Relaxed structures: Rh2NiAl

In Rh2NiAl, one Al atom in 8 was replaced by Si or Fe. All runs used one cell of 32 atoms, in which the atoms and the lattice relaxed.

Rh2NiAl (P4/mmm), relaxed in PBEsol:
{"group": "P4/mmm", "cell": {"a": 4.074, "c": 3.027}, "sites": [["Al", "1c", 0.5, 0.5, 0], ["Ni", "1a", 0, 0, 0], ["Rh", "2e", 0, 0.5, 0.5]]}

Si substituting for Al in Rh2NiAl (P4/mmm), 1 in 8, relaxed in PBEsol:
{"group": "I4/mmm", "cell": {"a": 8.147, "c": 12.069}, "sites": [["Al", "2a", 0, 0, 0], ["Al", "4c", 0, 0.5, 0], ["Al", "4d", 0, 0.5, 0.25], ["Al", "4e", 0, 0, 0.248], ["Ni", "8f", 0.25, 0.25, 0.25], ["Ni", "8h", 0.2473, 0.2473, 0], ["Rh", "16n", 0, 0.2452, 0.3779], ["Rh", "16n", 0, 0.2511, 0.1255], ["Si", "2b", 0, 0, 0.5]]}

Fe substituting for Al in Rh2NiAl (P4/mmm), 1 in 8, spin-polarized, relaxed in PBEsol:
{"group": "I4/mmm", "cell": {"a": 8.096, "c": 12.258}, "sites": [["Al", "2a", 0, 0, 0], ["Al", "4c", 0, 0.5, 0], ["Al", "4d", 0, 0.5, 0.25], ["Al", "4e", 0, 0, 0.2494], ["Fe", "2b", 0, 0, 0.5], ["Ni", "8f", 0.25, 0.25, 0.25], ["Ni", "8h", 0.2468, 0.2468, 0.5], ["Rh", "16n", 0, 0.2497, 0.3738], ["Rh", "16n", 0, 0.2505, 0.1242]]}
